Relaxed structures: AlBSb2

In AlBSb2, one B atom in 8 was replaced by Si or Ge. All runs used one cell of 32 atoms, in which the atoms and the lattice relaxed.

Si substituting for B in AlBSb2 (P-4m2), 1 in 8, relaxed in PBEsol (VASP):
{"group": "I-42m", "cell": {"a": 11.445, "c": 11.721}, "sites": [["Al", "16j", 0.0022, 0.2538, 0.7492], ["B", "2b", 0, 0, 0.5], ["B", "4c", 0, 0.5, 0], ["B", "8i", 0.2424, 0.2424, 0.4999], ["Sb", "8i", 0.121, 0.121, 0.6077], ["Sb", "8i", 0.1411, 0.1411, 0.1156], ["Sb", "16j", 0.1235, 0.3744, 0.3954], ["Si", "2a", 0, 0, 0]]}

Ge substituting for B in AlBSb2 (P-4m2), 1 in 8, spin-polarized, relaxed in PBEsol (VASP):
{"group": "I-42m", "cell": {"a": 11.449, "c": 11.761}, "sites": [["Al", "16j", 0.0021, 0.2547, 0.7492], ["B", "2b", 0, 0, 0.5], ["B", "4c", 0, 0.5, 0], ["B", "8i", 0.2409, 0.2409, 0.501], ["Ge", "2a", 0, 0, 0], ["Sb", "8i", 0.12, 0.12, 0.6084], ["Sb", "8i", 0.1451, 0.1451, 0.1188], ["Sb", "16j", 0.1232, 0.3742, 0.3959]]}
